Relaxed structures: Li2Te

Hydrostatic pressure was applied to Li2Te. The atoms and the lattice relaxed at each pressure.

Li2Te (Fm-3m), relaxed in PBE (SIESTA):
{"group": "Fm-3m", "cell": {"a": 6.579}, "sites": [["Li", "8c", 0.25, 0.25, 0.25], ["Te", "4a", 0, 0, 0]]}

Li2Te (Fm-3m), at 0.5 GPa, relaxed in PBEsol (Quantum ESPRESSO):
{"group": "Fm-3m", "cell": {"a": 6.395}, "sites": [["Li", "8c", 0.25, 0.25, 0.25], ["Te", "4a", 0, 0, 0]]}

Li2Te (Fm-3m), at 0.5 GPa, relaxed in r2SCAN+D3(BJ) (GPAW):
{"group": "Fm-3m", "cell": {"a": 6.421}, "sites": [["Li", "8c", 0.25, 0.25, 0.25], ["Te", "4a", 0, 0, 0]]}

Li2Te (Fm-3m), at 0.5 GPa, relaxed in PBE (SIESTA):
{"group": "Fm-3m", "cell": {"a": 6.532}, "sites": [["Li", "8c", 0.25, 0.25, 0.25], ["Te", "4a", 0, 0, 0]]}

Li2Te (Fm-3m), at 1 GPa, relaxed in PBEsol (Quantum ESPRESSO):
{"group": "Fm-3m", "cell": {"a": 6.361}, "sites": [["Li", "8c", 0.25, 0.25, 0.25], ["Te", "4a", 0, 0, 0]]}

Li2Te (Fm-3m), at 1 GPa, relaxed in r2SCAN+D3(BJ) (GPAW):
{"group": "Fm-3m", "cell": {"a": 6.388}, "sites": [["Li", "8c", 0.25, 0.25, 0.25], ["Te", "4a", 0, 0, 0]]}

Li2Te (Fm-3m), at 1 GPa, relaxed in PBE (SIESTA):
{"group": "Fm-3m", "cell": {"a": 6.497}, "sites": [["Li", "8c", 0.25, 0.25, 0.25], ["Te", "4a", 0, 0, 0]]}

Li2Te (Fm-3m), at 1.5 GPa, relaxed in r2SCAN (VASP):
{"group": "Fm-3m", "cell": {"a": 6.391}, "sites": [["Li", "8c", 0.25, 0.25, 0.25], ["Te", "4a", 0, 0, 0]]}

Li2Te (Fm-3m), at 1.5 GPa, relaxed in PBEsol (Quantum ESPRESSO):
{"group": "Fm-3m", "cell": {"a": 6.329}, "sites": [["Li", "8c", 0.25, 0.25, 0.25], ["Te", "4a", 0, 0, 0]]}

Li2Te (Fm-3m), at 1.5 GPa, relaxed in r2SCAN+D3(BJ) (GPAW):
{"group": "Fm-3m", "cell": {"a": 6.356}, "sites": [["Li", "8c", 0.25, 0.25, 0.25], ["Te", "4a", 0, 0, 0]]}

Li2Te (Fm-3m), at 1.5 GPa, relaxed in PBE (SIESTA):
{"group": "Fm-3m", "cell": {"a": 6.452}, "sites": [["Li", "8c", 0.25, 0.25, 0.25], ["Te", "4a", 0, 0, 0]]}
